Relaxed structures: CsNiC2N2Cl

In CsNiC2N2Cl, one Ni atom in 4 (next to 4 C) was replaced by Cu or Au. All runs used one cell of 28 atoms, in which the atoms and the lattice relaxed.

CsNiC2N2Cl (I4/mmm), spin-polarized, relaxed in r2SCAN (VASP):
{"group": "I4/mmm", "cell": {"a": 7.1, "c": 11.023}, "sites": [["C", "8h", 0.1825, 0.1825, 0], ["Cl", "4e", 0, 0, 0.2765], ["Cs", "4d", 0, 0.5, 0.25], ["N", "8h", 0.2014, 0.2014, 0.5], ["Ni", "2a", 0, 0, 0], ["Ni", "2b", 0, 0, 0.5]]}

CsNiC2N2Cl (I4/mmm), spin-polarized, relaxed in PBEsol (VASP):
{"group": "I4/mmm", "cell": {"a": 7.021, "c": 10.852}, "sites": [["C", "8h", 0.183, 0.183, 0], ["Cl", "4e", 0, 0, 0.2741], ["Cs", "4d", 0, 0.5, 0.25], ["N", "8h", 0.1989, 0.1989, 0.5], ["Ni", "2a", 0, 0, 0], ["Ni", "2b", 0, 0, 0.5]]}

Cu substituting for Ni (next to 4 C) in CsNiC2N2Cl (I4/mmm), 1 in 4, spin-polarized, relaxed in r2SCAN (VASP):
{"group": "P4/mmm", "cell": {"a": 7.196, "c": 10.861}, "sites": [["C", "4j", 0.1917, 0.1917, 0], ["C", "4k", 0.318, 0.318, 0.5], ["Cl", "2g", 0, 0, 0.2736], ["Cl", "2h", 0.5, 0.5, 0.2275], ["Cs", "4i", 0, 0.5, 0.2492], ["Cu", "1a", 0, 0, 0], ["N", "4j", 0.306, 0.306, 0], ["N", "4k", 0.2031, 0.2031, 0.5], ["Ni", "1b", 0, 0, 0.5], ["Ni", "1c", 0.5, 0.5, 0], ["Ni", "1d", 0.5, 0.5, 0.5]]}

Cu substituting for Ni (next to 4 C) in CsNiC2N2Cl (I4/mmm), 1 in 4, spin-polarized, relaxed in PBEsol (VASP):
{"group": "P4/mmm", "cell": {"a": 7.108, "c": 10.718}, "sites": [["C", "4j", 0.1917, 0.1917, 0], ["C", "4k", 0.3174, 0.3174, 0.5], ["Cl", "2g", 0, 0, 0.2721], ["Cl", "2h", 0.5, 0.5, 0.2307], ["Cs", "4i", 0, 0.5, 0.2493], ["Cu", "1a", 0, 0, 0], ["N", "4j", 0.3082, 0.3082, 0], ["N", "4k", 0.2005, 0.2005, 0.5], ["Ni", "1b", 0, 0, 0.5], ["Ni", "1c", 0.5, 0.5, 0], ["Ni", "1d", 0.5, 0.5, 0.5]]}

Au substituting for Ni (next to 4 C) in CsNiC2N2Cl (I4/mmm), 1 in 4, spin-polarized, relaxed in r2SCAN (VASP):
28
Lattice="-7.1591 0.0004 -0.0081 0.0004 -7.1634 -0.0168 0.0128 0.0264 11.3497" pbc="T T T"
Au -0.007 -7.155 -0.007
Ni -3.589 -3.576 0.01
N -5.319 -4.553 0.117
N -1.855 -2.597 0.08
C -6.098 -5.413 0.228
C -1.08 -1.737 0.21
Cl -3.574 -3.562 2.522
Cs -3.599 -7.137 2.871
Cs -0.002 -3.555 3.05
Cl -0.018 -7.142 3.237
Ni -0.013 -7.147 5.673
N -5.719 -5.695 5.667
N -1.463 -5.692 5.677
C -4.894 -4.868 5.672
C -2.289 -4.866 5.678
Ni -3.593 -3.564 5.679
C -4.896 -2.262 5.677
C -2.291 -2.261 5.684
N -5.722 -1.436 5.675
N -1.466 -1.434 5.687
Cl -0.009 0.009 8.123
Cs -3.585 0.016 8.307
Cs -0.028 -3.577 8.472
Cl -3.605 -3.561 8.834
C -1.738 -6.055 11.116
C -5.406 -1.034 11.137
N -2.597 -5.279 11.254
N -4.552 -1.817 11.267
